Relaxed structures: Zn3V2O8

In Zn3V2O8, every Zn atom was replaced by Mn or Ni. Each began in the structure of Zn3V2O8, and the atoms and the lattice relaxed within its symmetry.

Zn3V2O8 (P-1), relaxed in r2SCAN+rVV10:
{"group": "P-1", "cell": {"a": 5.222, "b": 5.238, "c": 6.679, "alpha": 69.14, "beta": 86.87, "gamma": 67.26}, "sites": [["O", "2i", 0.1258, 0.706, 0.661], ["O", "2i", 0.2369, 0.201, 0.0151], ["O", "2i", 0.3174, 0.6132, 0.1729], ["O", "2i", 0.3979, 0.1669, 0.6162], ["V", "2i", 0.3675, 0.3643, 0.7808], ["Zn", "1a", 0, 0, 0], ["Zn", "2i", 0.271, 0.2273, 0.3161]]}

Zn3V2O8 (P-1), relaxed in PBE0:
{"group": "P-1", "cell": {"a": 5.263, "b": 5.324, "c": 6.768, "alpha": 70.1, "beta": 88.13, "gamma": 67.18}, "sites": [["O", "2i", 0.1171, 0.6835, 0.6647], ["O", "2i", 0.2366, 0.1982, 0.0098], ["O", "2i", 0.331, 0.6127, 0.1715], ["O", "2i", 0.4021, 0.1617, 0.6186], ["V", "2i", 0.3623, 0.3562, 0.7816], ["Zn", "1a", 0, 0, 0], ["Zn", "2i", 0.2821, 0.238, 0.3097]]}

Mn3V2O8 (P-1), spin-polarized, relaxed in PBEsol:
{"group": "P-1", "cell": {"a": 5.309, "b": 5.345, "c": 6.709, "alpha": 88.12, "beta": 70.58, "gamma": 66.82}, "sites": [["Mn", "1a", 0, 0, 0], ["Mn", "2i", 0.2327, 0.271, 0.3123], ["O", "2i", 0.1722, 0.3992, 0.6129], ["O", "2i", 0.1973, 0.2428, 0.0152], ["O", "2i", 0.2977, 0.8787, 0.3259], ["O", "2i", 0.3822, 0.684, 0.831], ["V", "2i", 0.3628, 0.3689, 0.7852]]}

Mn3V2O8 (P-1), spin-polarized, relaxed in r2SCAN+rVV10:
{"group": "P-1", "cell": {"a": 5.086, "b": 5.369, "c": 6.48, "alpha": 81.77, "beta": 68.94, "gamma": 68.48}, "sites": [["Mn", "1a", 0, 0, 0], ["Mn", "2i", 0.4708, 0.7629, 0.3589], ["O", "2i", 0.1822, 0.5999, 0.6157], ["O", "2i", 0.215, 0.6997, 0.1804], ["O", "2i", 0.2333, 0.2423, 0.9782], ["O", "2i", 0.429, 0.1611, 0.3353], ["V", "2i", 0.1757, 0.385, 0.2194]]}

Mn3V2O8 (P-1), spin-polarized, relaxed in HSE06:
{"group": "P-1", "cell": {"a": 5.375, "b": 5.465, "c": 6.823, "alpha": 70.8, "beta": 87.42, "gamma": 67.03}, "sites": [["Mn", "1a", 0, 0, 0], ["Mn", "2i", 0.2784, 0.2412, 0.3098], ["O", "2i", 0.1308, 0.6819, 0.6721], ["O", "2i", 0.2411, 0.2086, 0.0076], ["O", "2i", 0.3281, 0.6245, 0.1728], ["O", "2i", 0.3969, 0.167, 0.6209], ["V", "2i", 0.3649, 0.3586, 0.7821]]}

Ni3V2O8 (P-1), spin-polarized, relaxed in PBEsol:
{"group": "P-1", "cell": {"a": 5.004, "b": 5.104, "c": 6.492, "alpha": 69.5, "beta": 77.03, "gamma": 70.18}, "sites": [["Ni", "1a", 0, 0, 0], ["Ni", "2i", 0.2595, 0.531, 0.6762], ["O", "2i", 0.1407, 0.3259, 0.3547], ["O", "2i", 0.2388, 0.2173, 0.9628], ["O", "2i", 0.2905, 0.7901, 0.832], ["O", "2i", 0.386, 0.7612, 0.3828], ["V", "2i", 0.3833, 0.115, 0.2171]]}

Ni3V2O8 (P-1), spin-polarized, relaxed in r2SCAN+rVV10:
{"group": "P-1", "cell": {"a": 5.034, "b": 5.036, "c": 6.064, "alpha": 81.6, "beta": 72.25, "gamma": 71.66}, "sites": [["Ni", "1a", 0, 0, 0], ["Ni", "2i", 0.4792, 0.7586, 0.3557], ["O", "2i", 0.2078, 0.7041, 0.1788], ["O", "2i", 0.2292, 0.6201, 0.6433], ["O", "2i", 0.2439, 0.2162, 0.9644], ["O", "2i", 0.3159, 0.1658, 0.4014], ["V", "2i", 0.1284, 0.3815, 0.2262]]}

Mn3V2O8 (P-1), held on the lattice of Zn3V2O8, spin-polarized, relaxed in r2SCAN:
{"group": "P-1", "cell": {"a": 5.247, "b": 5.276, "c": 6.722, "alpha": 69.61, "beta": 87.64, "gamma": 67.2}, "sites": [["Mn", "1a", 0, 0, 0], ["Mn", "2i", 0.2669, 0.2194, 0.3173], ["O", "2i", 0.1349, 0.7253, 0.6728], ["O", "2i", 0.2446, 0.2085, 0.0123], ["O", "2i", 0.3093, 0.6171, 0.1745], ["O", "2i", 0.3899, 0.1847, 0.6126], ["V", "2i", 0.3691, 0.3749, 0.7808]]}

Mn3V2O8 (P-1), held on the lattice of Zn3V2O8, spin-polarized, relaxed in PBEsol:
{"group": "P-1", "cell": {"a": 5.255, "b": 5.268, "c": 6.736, "alpha": 69.76, "beta": 87.96, "gamma": 66.96}, "sites": [["Mn", "1a", 0, 0, 0], ["Mn", "2i", 0.2691, 0.226, 0.3148], ["O", "2i", 0.1257, 0.713, 0.6721], ["O", "2i", 0.2438, 0.1995, 0.0165], ["O", "2i", 0.3093, 0.6175, 0.1722], ["O", "2i", 0.3938, 0.1753, 0.6123], ["V", "2i", 0.3701, 0.3649, 0.7833]]}

Mn3V2O8 (P-1), held on the lattice of Zn3V2O8, spin-polarized, relaxed in r2SCAN+rVV10:
{"group": "P-1", "cell": {"a": 5.222, "b": 5.238, "c": 6.679, "alpha": 69.16, "beta": 86.88, "gamma": 67.25}, "sites": [["Mn", "1a", 0, 0, 0], ["Mn", "2i", 0.2609, 0.2114, 0.3229], ["O", "2i", 0.1415, 0.7363, 0.6741], ["O", "2i", 0.2456, 0.2094, 0.0139], ["O", "2i", 0.3036, 0.6153, 0.1762], ["O", "2i", 0.39, 0.1907, 0.6115], ["V", "2i", 0.3723, 0.3801, 0.7808]]}

Mn3V2O8 (P-1), held on the lattice of Zn3V2O8, spin-polarized, relaxed in HSE06:
{"group": "P-1", "cell": {"a": 5.265, "b": 5.327, "c": 6.774, "alpha": 70.11, "beta": 88.17, "gamma": 67.19}, "sites": [["Mn", "1a", 0, 0, 0], ["Mn", "2i", 0.2734, 0.227, 0.3127], ["O", "2i", 0.1341, 0.7133, 0.6708], ["O", "2i", 0.2436, 0.2149, 0.0064], ["O", "2i", 0.3192, 0.6198, 0.1751], ["O", "2i", 0.3878, 0.1819, 0.6163], ["V", "2i", 0.3645, 0.3724, 0.7792]]}
